Relaxed structures: YSc4

Films of YSc4 with (110) faces were cut to different thicknesses. Each has the bulk's composition, and bare surfaces. Indices refer to the conventional cell of the ordered crystal (I4/mmm). On the cubic axes of the simpler crystal in which Sc and Y aren't told apart, (110) is of the type {100}. The in-plane lattice was held at the bulk's, and all atoms relaxed.

YSc4 (I4/mmm), relaxed in r2SCAN+SOC:
{"group": "I4/mmm", "cell": {"a": 3.379, "c": 23.297}, "sites": [["Sc", "4e", 0, 0, 0.2021], ["Sc", "4e", 0, 0, 0.3931], ["Y", "2a", 0, 0, 0]]}

The (110) surface of YSc4 (I4/mmm), 4.7 Å film, relaxed in r2SCAN:
10
Lattice="11.8818 -0.0383 0 -0.9467 4.686 0 0 0 15.3279" pbc="T T F"
Y -0.473 2.343 6.467
Sc 6.797 1.373 6.64
Sc 4.138 3.275 6.64
Sc 2.432 0.491 6.677
Sc 8.503 4.156 6.677
Sc 4.611 0.932 8.688
Sc 8.977 1.813 8.651
Sc 1.958 2.834 8.651
Sc 6.324 3.716 8.688
Y 0 0 8.861

The (110) surface of YSc4 (I4/mmm), 4.7 Å film, relaxed in PBEsol:
10
Lattice="11.7567 0.0002 0 -0.9219 4.5635 0 0 0 15.3279" pbc="T T F"
Y -0.461 2.282 6.46
Sc 6.744 1.362 6.644
Sc 4.091 3.201 6.644
Sc 2.359 0.477 6.691
Sc 8.476 4.087 6.691
Sc 8.937 1.805 8.637
Sc 1.898 2.758 8.637
Sc 4.552 0.92 8.684
Sc 6.283 3.644 8.684
Y 0 0 8.868

The (110) surface of YSc4 (I4/mmm), 4.7 Å film, relaxed in r2SCAN+SOC:
10
Lattice="11.8788 -0.039 0 -0.9467 4.6863 0 0 0 15.3279" pbc="T T F"
Y -0.473 2.343 6.468
Sc 6.796 1.373 6.64
Sc 4.136 3.274 6.64
Sc 2.43 0.491 6.676
Sc 8.502 4.156 6.676
Sc 4.609 0.931 8.688
Sc 8.975 1.813 8.652
Sc 1.957 2.834 8.652
Sc 6.323 3.716 8.688
Y 0 0 8.86

The (110) surface of YSc4 (I4/mmm), 7.0 Å film, relaxed in r2SCAN:
15
Lattice="11.8818 -0.0383 0 -0.9467 4.686 0 0 0 17.6559" pbc="T T F"
Y -0.473 2.343 6.373
Sc 2.448 0.495 6.693
Sc 6.801 1.374 6.722
Sc 4.135 3.274 6.722
Sc 8.487 4.153 6.693
Y 0 0 8.828
Sc 4.57 0.923 8.828
Sc 9.063 1.831 8.828
Sc 1.872 2.817 8.828
Sc 6.365 3.725 8.828
Sc 6.801 1.374 10.934
Sc 4.135 3.274 10.934
Sc 2.448 0.495 10.963
Sc 8.487 4.153 10.963
Y -0.473 2.343 11.283

The (110) surface of YSc4 (I4/mmm), 7.0 Å film, relaxed in PBEsol:
15
Lattice="11.7567 0.0002 0 -0.9219 4.5635 0 0 0 17.6559" pbc="T T F"
Y -0.461 2.282 6.404
Sc 2.393 0.483 6.728
Sc 6.742 1.362 6.723
Sc 4.093 3.202 6.723
Sc 8.442 4.08 6.728
Y 0 0 8.828
Sc 4.535 0.916 8.828
Sc 8.977 1.814 8.828
Sc 1.858 2.75 8.828
Sc 6.3 3.648 8.828
Sc 2.393 0.483 10.928
Sc 6.742 1.362 10.933
Sc 4.093 3.202 10.933
Sc 8.442 4.08 10.928
Y -0.461 2.282 11.251

The (110) surface of YSc4 (I4/mmm), 7.0 Å film, relaxed in r2SCAN+SOC:
15
Lattice="11.8788 -0.039 0 -0.9467 4.6863 0 0 0 17.6559" pbc="T T F"
Y -0.473 2.343 6.375
Sc 2.448 0.495 6.69
Sc 6.799 1.374 6.723
Sc 4.133 3.274 6.723
Sc 8.484 4.153 6.69
Y 0 0 8.828
Sc 4.567 0.923 8.828
Sc 9.06 1.83 8.828
Sc 1.872 2.817 8.828
Sc 6.365 3.725 8.828
Sc 6.799 1.374 10.933
Sc 4.133 3.274 10.933
Sc 2.448 0.495 10.966
Sc 8.484 4.153 10.966
Y -0.473 2.343 11.28

The (110) surface of YSc4 (I4/mmm), 9.3 Å film, relaxed in r2SCAN:
20
Lattice="11.8818 -0.0383 0 -0.9467 4.686 0 0 0 19.9838" pbc="T T F"
Y -0.473 2.343 6.368
Sc 2.501 0.505 6.65
Sc 8.434 4.142 6.65
Sc 6.767 1.367 6.699
Sc 4.168 3.281 6.699
Y 0 0 8.717
Sc 4.582 0.926 8.827
Sc 9.031 1.825 8.774
Sc 1.904 2.823 8.774
Sc 6.353 3.722 8.827
Sc 2.377 0.48 11.209
Sc 6.827 1.379 11.157
Sc 4.108 3.269 11.157
Sc 8.558 4.168 11.209
Y -0.473 2.343 11.267
Sc 4.642 0.938 13.285
Sc 8.907 1.799 13.334
Sc 2.028 2.848 13.334
Sc 6.294 3.71 13.285
Y 0 0 13.616

The (110) surface of YSc4 (I4/mmm), 9.3 Å film, relaxed in PBEsol:
20
Lattice="11.7567 0.0002 0 -0.9219 4.5635 0 0 0 19.9838" pbc="T T F"
Y -0.461 2.282 6.439
Sc 2.425 0.49 6.699
Sc 8.409 4.074 6.699
Sc 6.719 1.357 6.757
Sc 4.116 3.206 6.757
Y 0 0 8.762
Sc 4.534 0.916 8.846
Sc 8.965 1.811 8.799
Sc 1.87 2.753 8.799
Sc 6.301 3.648 8.846
Sc 6.762 1.366 11.137
Sc 4.073 3.198 11.137
Sc 2.331 0.471 11.185
Y -0.461 2.282 11.221
Sc 8.504 4.093 11.185
Sc 4.577 0.925 13.226
Sc 6.258 3.639 13.226
Sc 8.87 1.792 13.285
Sc 1.965 2.772 13.285
Y 0 0 13.545

The (110) surface of YSc4 (I4/mmm), 9.3 Å film, relaxed in r2SCAN+SOC:
20
Lattice="11.8788 -0.039 0 -0.9467 4.6863 0 0 0 19.9838" pbc="T T F"
Y -0.473 2.343 6.368
Sc 2.5 0.505 6.65
Sc 8.432 4.142 6.65
Sc 6.765 1.367 6.698
Sc 4.167 3.281 6.698
Y 0 0 8.717
Sc 4.581 0.925 8.827
Sc 9.029 1.824 8.774
Sc 1.903 2.823 8.774
Sc 6.351 3.722 8.827
Sc 2.377 0.48 11.209
Sc 6.825 1.379 11.157
Sc 4.107 3.269 11.157
Sc 8.555 4.167 11.209
Y -0.473 2.343 11.267
Sc 4.64 0.937 13.285
Sc 8.905 1.799 13.334
Sc 2.027 2.848 13.334
Sc 6.292 3.71 13.285
Y 0 0 13.616
